Relaxed structures: Ti2Ta3Nb3C4

A uniaxial stress strained Ti2Ta3Nb3C4 along [0001]. Positive strain is tensile. The atoms and the rest of the lattice relaxed, so that the only stress is the imposed one.

Ti2Ta3Nb3C4 (P3m1), relaxed in r2SCAN (VASP):
{"group": "P3m1", "cell": {"a": 3.104, "c": 19.764}, "sites": [["C", "1a", 0, 0, 0.251], ["C", "1a", 0, 0, 0.4989], ["C", "1a", 0, 0, 0.7508], ["C", "1a", 0, 0, 0.9998], ["Nb", "1b", "1/3", "2/3", 0.8146], ["Nb", "1c", "2/3", "1/3", 0.1877], ["Nb", "1c", "2/3", "1/3", 0.6873], ["Ta", "1b", "1/3", "2/3", 0.0626], ["Ta", "1b", "1/3", "2/3", 0.5622], ["Ta", "1c", "2/3", "1/3", 0.4348], ["Ti", "1b", "1/3", "2/3", 0.3117], ["Ti", "1c", "2/3", "1/3", 0.9386]]}

Ti2Ta3Nb3C4 (P3m1), relaxed in PBEsol (VASP):
{"group": "P3m1", "cell": {"a": 3.082, "c": 19.625}, "sites": [["C", "1a", 0, 0, 0.2513], ["C", "1a", 0, 0, 0.4987], ["C", "1a", 0, 0, 0.7511], ["C", "1a", 0, 0, 0.9992], ["Nb", "1b", "1/3", "2/3", 0.8146], ["Nb", "1c", "2/3", "1/3", 0.1879], ["Nb", "1c", "2/3", "1/3", 0.6877], ["Ta", "1b", "1/3", "2/3", 0.0624], ["Ta", "1b", "1/3", "2/3", 0.5623], ["Ta", "1c", "2/3", "1/3", 0.4347], ["Ti", "1b", "1/3", "2/3", 0.3113], ["Ti", "1c", "2/3", "1/3", 0.9388]]}

Ti2Ta3Nb3C4 (P3m1), relaxed in optB88-vdW (SIESTA):
{"group": "P3m1", "cell": {"a": 3.113, "c": 19.784}, "sites": [["C", "1a", 0, 0, 0.2516], ["C", "1a", 0, 0, 0.4987], ["C", "1a", 0, 0, 0.751], ["C", "1a", 0, 0, 0.9993], ["Nb", "1b", "1/3", "2/3", 0.8152], ["Nb", "1c", "2/3", "1/3", 0.1873], ["Nb", "1c", "2/3", "1/3", 0.6871], ["Ta", "1b", "1/3", "2/3", 0.0628], ["Ta", "1b", "1/3", "2/3", 0.5626], ["Ta", "1c", "2/3", "1/3", 0.4343], ["Ti", "1b", "1/3", "2/3", 0.3118], ["Ti", "1c", "2/3", "1/3", 0.9383]]}

Ti2Ta3Nb3C4 (P3m1), -0.5% uniaxial strain along [0001], relaxed in r2SCAN (VASP):
{"group": "P3m1", "cell": {"a": 3.107, "c": 19.666}, "sites": [["C", "1a", 0, 0, 0.251], ["C", "1a", 0, 0, 0.4988], ["C", "1a", 0, 0, 0.7508], ["C", "1a", 0, 0, 0.9998], ["Nb", "1b", "1/3", "2/3", 0.8148], ["Nb", "1c", "2/3", "1/3", 0.1877], ["Nb", "1c", "2/3", "1/3", 0.6873], ["Ta", "1b", "1/3", "2/3", 0.0626], ["Ta", "1b", "1/3", "2/3", 0.5623], ["Ta", "1c", "2/3", "1/3", 0.4346], ["Ti", "1b", "1/3", "2/3", 0.3118], ["Ti", "1c", "2/3", "1/3", 0.9384]]}

Ti2Ta3Nb3C4 (P3m1), -0.5% uniaxial strain along [0001], relaxed in PBEsol (VASP):
{"group": "P3m1", "cell": {"a": 3.085, "c": 19.527}, "sites": [["C", "1a", 0, 0, 0.2513], ["C", "1a", 0, 0, 0.4987], ["C", "1a", 0, 0, 0.7512], ["C", "1a", 0, 0, 0.9991], ["Nb", "1b", "1/3", "2/3", 0.8148], ["Nb", "1c", "2/3", "1/3", 0.1879], ["Nb", "1c", "2/3", "1/3", 0.6877], ["Ta", "1b", "1/3", "2/3", 0.0624], ["Ta", "1b", "1/3", "2/3", 0.5624], ["Ta", "1c", "2/3", "1/3", 0.4346], ["Ti", "1b", "1/3", "2/3", 0.3115], ["Ti", "1c", "2/3", "1/3", 0.9385]]}

Ti2Ta3Nb3C4 (P3m1), -0.5% uniaxial strain along [0001], relaxed in optB88-vdW (SIESTA):
{"group": "P3m1", "cell": {"a": 3.116, "c": 19.684}, "sites": [["C", "1a", 0, 0, 0.2516], ["C", "1a", 0, 0, 0.4987], ["C", "1a", 0, 0, 0.7511], ["C", "1a", 0, 0, 0.9992], ["Nb", "1b", "1/3", "2/3", 0.8154], ["Nb", "1c", "2/3", "1/3", 0.1873], ["Nb", "1c", "2/3", "1/3", 0.6871], ["Ta", "1b", "1/3", "2/3", 0.0628], ["Ta", "1b", "1/3", "2/3", 0.5626], ["Ta", "1c", "2/3", "1/3", 0.4342], ["Ti", "1b", "1/3", "2/3", 0.3119], ["Ti", "1c", "2/3", "1/3", 0.9381]]}

Ti2Ta3Nb3C4 (P3m1), -1% uniaxial strain along [0001], relaxed in r2SCAN (VASP):
{"group": "P3m1", "cell": {"a": 3.109, "c": 19.567}, "sites": [["C", "1a", 0, 0, 0.251], ["C", "1a", 0, 0, 0.4988], ["C", "1a", 0, 0, 0.7509], ["C", "1a", 0, 0, 0.9997], ["Nb", "1b", "1/3", "2/3", 0.815], ["Nb", "1c", "2/3", "1/3", 0.1877], ["Nb", "1c", "2/3", "1/3", 0.6873], ["Ta", "1b", "1/3", "2/3", 0.0626], ["Ta", "1b", "1/3", "2/3", 0.5624], ["Ta", "1c", "2/3", "1/3", 0.4345], ["Ti", "1b", "1/3", "2/3", 0.3119], ["Ti", "1c", "2/3", "1/3", 0.9382]]}

Ti2Ta3Nb3C4 (P3m1), -1% uniaxial strain along [0001], relaxed in PBEsol (VASP):
{"group": "P3m1", "cell": {"a": 3.088, "c": 19.429}, "sites": [["C", "1a", 0, 0, 0.2513], ["C", "1a", 0, 0, 0.4987], ["C", "1a", 0, 0, 0.7512], ["C", "1a", 0, 0, 0.999], ["Nb", "1b", "1/3", "2/3", 0.8149], ["Nb", "1c", "2/3", "1/3", 0.1879], ["Nb", "1c", "2/3", "1/3", 0.6877], ["Ta", "1b", "1/3", "2/3", 0.0624], ["Ta", "1b", "1/3", "2/3", 0.5625], ["Ta", "1c", "2/3", "1/3", 0.4344], ["Ti", "1b", "1/3", "2/3", 0.3116], ["Ti", "1c", "2/3", "1/3", 0.9383]]}

Ti2Ta3Nb3C4 (P3m1), -1% uniaxial strain along [0001], relaxed in optB88-vdW (SIESTA):
{"group": "P3m1", "cell": {"a": 3.12, "c": 19.586}, "sites": [["C", "1a", 0, 0, 0.2516], ["C", "1a", 0, 0, 0.4987], ["C", "1a", 0, 0, 0.7512], ["C", "1a", 0, 0, 0.9992], ["Nb", "1b", "1/3", "2/3", 0.8155], ["Nb", "1c", "2/3", "1/3", 0.1873], ["Nb", "1c", "2/3", "1/3", 0.6871], ["Ta", "1b", "1/3", "2/3", 0.0627], ["Ta", "1b", "1/3", "2/3", 0.5627], ["Ta", "1c", "2/3", "1/3", 0.4341], ["Ti", "1b", "1/3", "2/3", 0.3121], ["Ti", "1c", "2/3", "1/3", 0.9379]]}

Ti2Ta3Nb3C4 (P3m1), -1.5% uniaxial strain along [0001], relaxed in r2SCAN (VASP):
{"group": "P3m1", "cell": {"a": 3.112, "c": 19.468}, "sites": [["C", "1a", 0, 0, 0.251], ["C", "1a", 0, 0, 0.4988], ["C", "1a", 0, 0, 0.751], ["C", "1a", 0, 0, 0.9996], ["Nb", "1b", "1/3", "2/3", 0.8151], ["Nb", "1c", "2/3", "1/3", 0.1876], ["Nb", "1c", "2/3", "1/3", 0.6873], ["Ta", "1b", "1/3", "2/3", 0.0626], ["Ta", "1b", "1/3", "2/3", 0.5624], ["Ta", "1c", "2/3", "1/3", 0.4344], ["Ti", "1b", "1/3", "2/3", 0.312], ["Ti", "1c", "2/3", "1/3", 0.9381]]}

Ti2Ta3Nb3C4 (P3m1), -1.5% uniaxial strain along [0001], relaxed in PBEsol (VASP):
{"group": "P3m1", "cell": {"a": 3.091, "c": 19.331}, "sites": [["C", "1a", 0, 0, 0.2513], ["C", "1a", 0, 0, 0.4987], ["C", "1a", 0, 0, 0.7513], ["C", "1a", 0, 0, 0.9989], ["Nb", "1b", "1/3", "2/3", 0.8151], ["Nb", "1c", "2/3", "1/3", 0.1878], ["Nb", "1c", "2/3", "1/3", 0.6877], ["Ta", "1b", "1/3", "2/3", 0.0624], ["Ta", "1b", "1/3", "2/3", 0.5625], ["Ta", "1c", "2/3", "1/3", 0.4343], ["Ti", "1b", "1/3", "2/3", 0.3118], ["Ti", "1c", "2/3", "1/3", 0.9381]]}

Ti2Ta3Nb3C4 (P3m1), -1.5% uniaxial strain along [0001], relaxed in optB88-vdW (SIESTA):
{"group": "P3m1", "cell": {"a": 3.123, "c": 19.487}, "sites": [["C", "1a", 0, 0, 0.2516], ["C", "1a", 0, 0, 0.4987], ["C", "1a", 0, 0, 0.7512], ["C", "1a", 0, 0, 0.9991], ["Nb", "1b", "1/3", "2/3", 0.8157], ["Nb", "1c", "2/3", "1/3", 0.1873], ["Nb", "1c", "2/3", "1/3", 0.6871], ["Ta", "1b", "1/3", "2/3", 0.0627], ["Ta", "1b", "1/3", "2/3", 0.5628], ["Ta", "1c", "2/3", "1/3", 0.434], ["Ti", "1b", "1/3", "2/3", 0.3122], ["Ti", "1c", "2/3", "1/3", 0.9378]]}

Ti2Ta3Nb3C4 (P3m1), -1.5% uniaxial strain along [0001], other dimensions held, relaxed in r2SCAN (VASP):
{"group": "P3m1", "cell": {"a": 3.104, "c": 19.468}, "sites": [["C", "1a", 0, 0, 0.2511], ["C", "1a", 0, 0, 0.4988], ["C", "1a", 0, 0, 0.751], ["C", "1a", 0, 0, 0.9996], ["Nb", "1b", "1/3", "2/3", 0.8153], ["Nb", "1c", "2/3", "1/3", 0.1876], ["Nb", "1c", "2/3", "1/3", 0.6873], ["Ta", "1b", "1/3", "2/3", 0.0626], ["Ta", "1b", "1/3", "2/3", 0.5625], ["Ta", "1c", "2/3", "1/3", 0.4342], ["Ti", "1b", "1/3", "2/3", 0.3121], ["Ti", "1c", "2/3", "1/3", 0.938]]}

Ti2Ta3Nb3C4 (P3m1), -1.5% uniaxial strain along [0001], other dimensions held, relaxed in PBEsol (VASP):
{"group": "P3m1", "cell": {"a": 3.082, "c": 19.331}, "sites": [["C", "1a", 0, 0, 0.2514], ["C", "1a", 0, 0, 0.4986], ["C", "1a", 0, 0, 0.7514], ["C", "1a", 0, 0, 0.9989], ["Nb", "1b", "1/3", "2/3", 0.8153], ["Nb", "1c", "2/3", "1/3", 0.1877], ["Nb", "1c", "2/3", "1/3", 0.6877], ["Ta", "1b", "1/3", "2/3", 0.0624], ["Ta", "1b", "1/3", "2/3", 0.5626], ["Ta", "1c", "2/3", "1/3", 0.4342], ["Ti", "1b", "1/3", "2/3", 0.3118], ["Ti", "1c", "2/3", "1/3", 0.9381]]}

Ti2Ta3Nb3C4 (P3m1), -1.5% uniaxial strain along [0001], other dimensions held, relaxed in optB88-vdW (SIESTA):
{"group": "P3m1", "cell": {"a": 3.113, "c": 19.487}, "sites": [["C", "1a", 0, 0, 0.2516], ["C", "1a", 0, 0, 0.4986], ["C", "1a", 0, 0, 0.7513], ["C", "1a", 0, 0, 0.999], ["Nb", "1b", "1/3", "2/3", 0.8158], ["Nb", "1c", "2/3", "1/3", 0.1872], ["Nb", "1c", "2/3", "1/3", 0.687], ["Ta", "1b", "1/3", "2/3", 0.0628], ["Ta", "1b", "1/3", "2/3", 0.5628], ["Ta", "1c", "2/3", "1/3", 0.4338], ["Ti", "1b", "1/3", "2/3", 0.3123], ["Ti", "1c", "2/3", "1/3", 0.9377]]}
